Crystal record: Ca4SbCl5 (Immm)

Ca4SbCl5 was built from Ba4AsBr5 (Immm) by replacing Br by Cl, then replacing As by Sb, then replacing Ba by Ca.

The geometry is from r2SCAN (our DFT code, 500 eV cutoff) under symmetry constraints. Single-point runs followed with G0W0@r2SCAN (VASP). Values from PBEsol (our DFT code) follow a separate relaxation.

Computing times, on virtual CPUs of a shared AMD EPYC server
Method | k-points | One run
r2SCAN (our DFT code) | 5×5×5 | 58 s on 1 CPU
PBEsol (our DFT code) | 5×5×5 | 34 s on 1 CPU
rMS-RPBEl (VASP) | 5×5×5 | not given
r2SCANh (VASP) | 3×3×3 | not given
HSE06 (VASP) | 3×3×3 | not given
G0W0@r2SCAN (VASP) | 3×3×3 | not given
evGW@r2SCAN (VASP) | 2×2×2 | not given
One run is the wall time to compute the 10-atom cell from scratch, at fixed geometry with those k-points, plus any analysis of its bands, orbitals and charges, which differs between methods.

A machine-learned potential finds that this structure, once disturbed, distorts and gains at least 22 meV per atom. The G0W0@r2SCAN gap is rough, as its basis and k-mesh aren't fully converged. Spin-orbit coupling is left out of the properties listed below, though the crystal holds Sb.

Property | r2SCAN | G0W0@r2SCAN | PBEsol
Band gap (eV) | 1.60 | 3.05 | 1.17
Formation energy (eV/atom) | −2.313 | n/a | −2.071
Volume per atom (Å³) | 28.08 | n/a | 27.16
Mean static permittivity | 9.7 | n/a | n/a

In r2SCAN the gap is direct; the valence edge is mainly Sb p; the conduction edge is mainly Ca d. evGW@r2SCAN tends to overestimate gaps. The self-consistent evGW@r2SCAN in the program VASP gives a band gap of 3.54 eV. rMS-RPBEl in the program VASP disagrees on the volume per atom, giving 30.45 Å³. Local-orbital BLYP in the program SIESTA disagrees on the volume per atom, giving 30.42 Å³.

At 0 K, r2SCAN finds no imaginary vibration at the zone centre, though the machine-learned potential PET-OMat-S finds it unstable against strain.

data_Ca4SbCl5
_symmetry_space_group_name_H-M 'Immm'
_symmetry_Int_Tables_number 71
_cell_length_a 4.38
_cell_length_b 7.857
_cell_length_c 16.317
_cell_angle_alpha 90
_cell_angle_beta 90
_cell_angle_gamma 90
loop_
_atom_site_label
_atom_site_fract_x
_atom_site_fract_y
_atom_site_fract_z
Sb1 0 0 0.5
Cl1 0.5 0 0
Cl2 0 0.2544 0.1723
Ca1 0 0.2418 0
Ca2 0 0 0.3104